Crystal record: NaLiW2O4 (C2/m)

The starting structure is that of NaMoO2 (R-3m), with Mo replaced by W and half of the Na replaced by Li in one ordered arrangement.

Structure relaxed by PBEsol in the program VASP. Relaxed separately: the machine-learned potential PET-OMat-S.

Computing times, on virtual CPUs of a shared server
Method | k-points | One run
PBEsol (VASP) | 14×14×7 | 3.5 min on 4 CPUs
PET-OMat-S | n/a | under 1 s on 1 CPU
One run is the wall time to compute the 8-atom cell from scratch, at fixed geometry with those k-points, plus any analysis of its bands, orbitals and charges, which differs between methods.

The density of states is a broadened average over interpolated bands, and can be 20% or more from the value at the Fermi level itself. The orbitals' densities at the program's own Fermi level add up to more than the PBEsol density of states. Two such values in three are over 10% too low, and some by half.

Monoclinic, C2/m (No. 12), with a = 11.236 Å, b = 2.819 Å, c = 5.074 Å, β = 97.5°
Li 2c (0, 0, 1/2)
O 4i (0.3831, 0, 0.605), 4i (0.8540, 0, 0.108)
Na 2b (0, 1/2, 0)
W 4i (0.2458, 0, 0.284)

At 0 K, PET-OMat-S finds no imaginary vibration in a supercell of 64 atoms.

Method | Formation energy (eV/atom) | Volume per atom (Å³) | Bulk modulus (GPa) | Density of states at E_F (states/eV per atom)
PBEsol | −1.786 | 9.96 | n/a | 0.11
PET-OMat-S | n/a | 10.94 | 101 | n/a

It has no band gap in PBEsol, and the states at the Fermi level are mainly W d.